Relaxed structures: AgCl

The amount of Hg in AgCl was varied, by putting it in place of one Ag atom in cells of 32, 16 and 8 atoms. In each cell the atoms and the lattice relaxed.

Hg substituting for Ag in AgCl (Fm-3m), 6.25% Hg, relaxed in PBE (VASP):
{"group": "Im-3m", "cell": {"a": 11.272}, "sites": [["Ag", "6b", 0, 0, 0.5], ["Ag", "24h", 0, 0.2514, 0.2514], ["Cl", "8c", 0.25, 0.25, 0.25], ["Cl", "12d", 0, 0.25, 0.5], ["Cl", "12e", 0, 0, 0.2656], ["Hg", "2a", 0, 0, 0]]}

Hg substituting for Ag in AgCl (Fm-3m), 12.5% Hg, relaxed in PBE (VASP):
{"group": "Fm-3m", "cell": {"a": 11.326}, "sites": [["Ag", "4b", 0, 0, 0.5], ["Ag", "24d", 0, 0.25, 0.25], ["Cl", "8c", 0.25, 0.25, 0.25], ["Cl", "24e", 0, 0, 0.2618], ["Hg", "4a", 0, 0, 0]]}

Hg substituting for Ag in AgCl (Fm-3m), 25% Hg, relaxed in PBE (VASP):
{"group": "Pm-3m", "cell": {"a": 5.723}, "sites": [["Ag", "3c", 0, 0.5, 0.5], ["Cl", "1b", 0.5, 0.5, 0.5], ["Cl", "3d", 0, 0, 0.5], ["Hg", "1a", 0, 0, 0]]}

Hg substituting for Ag in AgCl (Fm-3m), 25% Hg, relaxed in PBEsol (Quantum ESPRESSO):
{"group": "Pm-3m", "cell": {"a": 5.55}, "sites": [["Ag", "3c", 0, 0.5, 0.5], ["Cl", "1b", 0.5, 0.5, 0.5], ["Cl", "3d", 0, 0, 0.5], ["Hg", "1a", 0, 0, 0]]}
